Crystal record: Re2Fe3C (P41212)

The starting structure is that of Mo3Re2C (P4132), with Mo replaced by Fe.

VASP relaxed the atoms and the lattice in PBE, with PBE PAW potentials (C, Fe_pv, Re), a 520 eV cutoff, Gaussian smearing of 0.1 eV and 4×4×4 k-points along the computed cell's own vectors. The spins are collinear and spin–orbit coupling is left out, so no moment has an orbital part. An atom's moment is the part within a sphere round it, so the atoms' moments needn't add up to the cell's. In a test, such moments on V to Ni lay typically 0.2 to 0.4 μB from measured ordered moments. In a test, a search of spin orders like the one below ended with antiparallel spins for three in four known antiferromagnets, and with parallel ones for seven in eight ferromagnets.

Computing times, on virtual CPUs of a shared server
Method | k-points | Work | Runs | Total CPU time
PBE (VASP) | 4×4×4 | 1 cell of 24 atoms, relaxed | 7 | 26 h
A total includes any relaxation, mostly from another method's geometry, and further runs for band edges, spin states, other properties or references, whose cells and meshes can differ.

The relaxed crystal lies within 0.1 Å of the higher symmetry P4132. In a test of crystals so near a higher symmetry, about one in twenty had stopped over 1 meV per atom short of its minimum. The PBE formation energy is against the pure elements, each relaxed by the same method, and has no fitted corrections. In a test on known compounds, such values lay typically 0.05 eV per atom from measured enthalpies, and over 0.18 in one case of ten.

Net spin moment of the 24-atom cell: PBE gives 0.00 μB
Formation energy: PBE gives 0.214 eV/atom
Volume: PBE gives 11.50 Å³ per atom

In PBE the state given has antiparallel spins that cancel, and no gap or one of under 0.1 eV. Its spins started with sizes of 3 μB on Fe. The crystal was first relaxed from a start with parallel spins, and two other patterns of signs were then tried at that geometry. The lower lay 24 meV per atom of Fe below the first state, so it was relaxed in its turn and is the one given. The first had parallel spins, with a net moment of 15.11 μB for this cell. An order that wasn't tried may lie lower. The relaxation kept the symmetry of the atoms and their starting spins. Any distortions of under 0.02 Å were then averaged out. The crystal started in the space group P4132 and ended in P41212. That change may belong to this one state at 0 K, and need not be seen in a sample.

As the formation energy is positive, the crystal is unstable against its elements in this method.

The crystal is tetragonal (P41212). Its 24-atom cell in fractional coordinates:
a, b, c = 6.51, 6.51, 6.51 Å; α, β, γ = 90°, 90°, 90°
C 0.8769 0.1269 0.625
C 0.6231 0.8731 0.125
C 0.1231 0.6269 0.875
C 0.3769 0.3731 0.375
Fe 0.7978 0.9522 0.375
Fe 0.7022 0.0478 0.875
Fe 0.2022 0.4522 0.125
Fe 0.2978 0.5478 0.625
Fe 0.9554 0.3757 0.7973
Fe 0.0446 0.8757 0.7027
Fe 0.4554 0.1243 0.2027
Fe 0.5446 0.6243 0.2973
Fe 0.3743 0.7946 0.9527
Fe 0.8743 0.7054 0.0473
Fe 0.1257 0.2054 0.4527
Fe 0.6257 0.2946 0.5473
Re 0.1921 0.8078 0.3075
Re 0.3079 0.1922 0.8075
Re 0.8079 0.3078 0.1925
Re 0.6921 0.6922 0.6925
Re 0.5578 0.4421 0.9425
Re 0.4422 0.9421 0.5575
Re 0.9422 0.5579 0.4425
Re 0.0578 0.0579 0.0575

Spin moments in μB, in the same order of atoms:
PBE: 0.03 0.03 −0.03 −0.03 −1.59 −1.59 1.59 1.59 1.54 −1.54 −1.54 1.54 1.54 −1.54 1.54 −1.54 −0.10 −0.10 0.10 0.10 −0.10 0.10 −0.10 0.10